Relaxed structures: Ni7Cu5

In Ni7Cu5, a fraction x of the Cu atoms was replaced by Li. Every composition used one cell of 12 atoms with 5 of these sites, and the atoms and the lattice relaxed.

Ni7Cu5 (Pmm2), spin-polarized, relaxed in PBEsol:
{"group": "Pmm2", "cell": {"a": 2.469, "b": 7.437, "c": 7.003}, "sites": [["Cu", "1d", 0.5, 0.5, 0.2435], ["Cu", "2g", 0, 0.3331, 0.9899], ["Cu", "2h", 0.5, 0.1644, 0.7401], ["Ni", "1a", 0, 0, 0.4842], ["Ni", "1a", 0, 0, 0.999], ["Ni", "1d", 0.5, 0.5, 0.7334], ["Ni", "2g", 0, 0.3325, 0.4913], ["Ni", "2h", 0.5, 0.1661, 0.2444]]}

Ni7Li3Cu2 (Pmm2), spin-polarized, relaxed in PBEsol:
{"group": "Pmm2", "cell": {"a": 2.449, "b": 7.414, "c": 7.108}, "sites": [["Cu", "2g", 0, 0.3324, 0.9856], ["Li", "1d", 0.5, 0.5, 0.2465], ["Li", "2h", 0.5, 0.1612, 0.7376], ["Ni", "1a", 0, 0, 0.0183], ["Ni", "1a", 0, 0, 0.4668], ["Ni", "1d", 0.5, 0.5, 0.7339], ["Ni", "2g", 0, 0.3333, 0.4952], ["Ni", "2h", 0.5, 0.1771, 0.2446]]}

Ni7Li4Cu (Pm), spin-polarized, relaxed in PBEsol:
{"group": "Pm", "cell": {"a": 7.186, "b": 2.447, "c": 7.454, "beta": 90.89}, "sites": [["Cu", "1a", 0.0167, 0, 0.3342], ["Li", "1a", 0.0146, 0, 0.6703], ["Li", "1b", 0.2593, 0.5, 0.1586], ["Li", "1b", 0.2715, 0.5, 0.8405], ["Li", "1b", 0.7456, 0.5, 0.4989], ["Ni", "1a", 0.5044, 0, 0.6657], ["Ni", "1a", 0.5064, 0, 0.3291], ["Ni", "1a", 0.5321, 0, 0.0041], ["Ni", "1a", 0.978, 0, 0.9997], ["Ni", "1b", 0.2737, 0.5, 0.4918], ["Ni", "1b", 0.7477, 0.5, 0.8284], ["Ni", "1b", 0.7586, 0.5, 0.1786]]}

Ni7Li5 (Pmm2), spin-polarized, relaxed in PBEsol:
{"group": "Pmm2", "cell": {"a": 2.452, "b": 7.497, "c": 7.322}, "sites": [["Li", "1d", 0.5, 0.5, 0.2691], ["Li", "2g", 0, 0.3267, 0.9831], ["Li", "2h", 0.5, 0.1565, 0.7315], ["Ni", "1a", 0, 0, 0.0253], ["Ni", "1a", 0, 0, 0.4685], ["Ni", "1d", 0.5, 0.5, 0.7112], ["Ni", "2g", 0, 0.3259, 0.4947], ["Ni", "2h", 0.5, 0.1721, 0.2494]]}
